Relaxed structures: Rb3VCO8

In Rb3VCO8, every V atom was replaced by Nb or Ta. Each began in the structure of Rb3VCO8, and the atoms and the lattice relaxed within its symmetry.

Rb3VCO8 (Cm), relaxed in PBEsol (Quantum ESPRESSO):
{"group": "Cm", "cell": {"a": 9.128, "b": 9.556, "c": 5.818, "beta": 123.04}, "sites": [["C", "2a", 0.2629, 0, 0.7423], ["O", "2a", 0.098, 0, 0.5974], ["O", "2a", 0.1971, 0.5, 0.4176], ["O", "2a", 0.3506, 0, 0.0139], ["O", "2a", 0.3604, 0, 0.6443], ["O", "4b", 0.0711, 0.2996, 0.0217], ["O", "4b", 0.2053, 0.3656, 0.9984], ["Rb", "2a", 0.4943, 0.5, 0.9884], ["Rb", "4b", 0.4656, 0.2169, 0.4486], ["V", "2a", 0.0939, 0.5, 0.0834]]}

Rb3VCO8 (Cm), relaxed in r2SCAN (VASP):
{"group": "Cm", "cell": {"a": 9.116, "b": 9.632, "c": 5.848, "beta": 122.89}, "sites": [["C", "2a", 0.2624, 0, 0.743], ["O", "2a", 0.0978, 0, 0.5994], ["O", "2a", 0.1989, 0.5, 0.4152], ["O", "2a", 0.3501, 0, 0.013], ["O", "2a", 0.3602, 0, 0.6457], ["O", "4b", 0.0713, 0.3002, 0.0233], ["O", "4b", 0.205, 0.3665, 0.9957], ["Rb", "2a", 0.496, 0.5, 0.993], ["Rb", "4b", 0.4645, 0.2181, 0.4474], ["V", "2a", 0.0941, 0.5, 0.0827]]}

Rb3NbCO8 (Cm), relaxed in PBEsol (Quantum ESPRESSO):
{"group": "Cm", "cell": {"a": 9.231, "b": 9.744, "c": 5.94, "beta": 123.48}, "sites": [["C", "2a", 0.2539, 0, 0.7326], ["Nb", "2a", 0.0944, 0.5, 0.0841], ["O", "2a", 0.0911, 0, 0.5812], ["O", "2a", 0.1934, 0.5, 0.4384], ["O", "2a", 0.3372, 0, 0.0001], ["O", "2a", 0.3564, 0, 0.646], ["O", "4b", 0.0781, 0.2917, 0.0205], ["O", "4b", 0.2158, 0.3589, 0.0043], ["Rb", "2a", 0.4914, 0.5, 0.9779], ["Rb", "4b", 0.4678, 0.2159, 0.4574]]}

Rb3NbCO8 (Cm), relaxed in r2SCAN (VASP):
{"group": "Cm", "cell": {"a": 9.229, "b": 9.826, "c": 5.959, "beta": 123.37}, "sites": [["C", "2a", 0.253, 0, 0.7323], ["Nb", "2a", 0.095, 0.5, 0.0843], ["O", "2a", 0.0906, 0, 0.583], ["O", "2a", 0.1959, 0.5, 0.4366], ["O", "2a", 0.3369, 0, 0.9992], ["O", "2a", 0.355, 0, 0.6449], ["O", "4b", 0.0786, 0.2925, 0.0229], ["O", "4b", 0.2152, 0.3601, 0.0014], ["Rb", "2a", 0.4943, 0.5, 0.9844], ["Rb", "4b", 0.4665, 0.2171, 0.4557]]}

Rb3TaCO8 (Cm), relaxed in PBEsol (Quantum ESPRESSO):
{"group": "Cm", "cell": {"a": 9.234, "b": 9.737, "c": 5.969, "beta": 123.55}, "sites": [["C", "2a", 0.2545, 0, 0.7306], ["O", "2a", 0.0923, 0, 0.5786], ["O", "2a", 0.1923, 0.5, 0.4404], ["O", "2a", 0.3376, 0, 0.9975], ["O", "2a", 0.3591, 0, 0.648], ["O", "4b", 0.0762, 0.2914, 0.0213], ["O", "4b", 0.2162, 0.3586, 0.0074], ["Rb", "2a", 0.487, 0.5, 0.97], ["Rb", "4b", 0.4704, 0.2161, 0.4597], ["Ta", "2a", 0.093, 0.5, 0.0829]]}

Rb3TaCO8 (Cm), relaxed in r2SCAN (VASP):
{"group": "Cm", "cell": {"a": 9.224, "b": 9.824, "c": 5.985, "beta": 123.4}, "sites": [["C", "2a", 0.2537, 0, 0.7306], ["O", "2a", 0.0916, 0, 0.5808], ["O", "2a", 0.1951, 0.5, 0.4383], ["O", "2a", 0.3374, 0, 0.9969], ["O", "2a", 0.3576, 0, 0.6468], ["O", "4b", 0.0765, 0.2924, 0.0234], ["O", "4b", 0.2157, 0.3599, 0.0042], ["Rb", "2a", 0.4904, 0.5, 0.9771], ["Rb", "4b", 0.4687, 0.2173, 0.4579], ["Ta", "2a", 0.0936, 0.5, 0.0831]]}
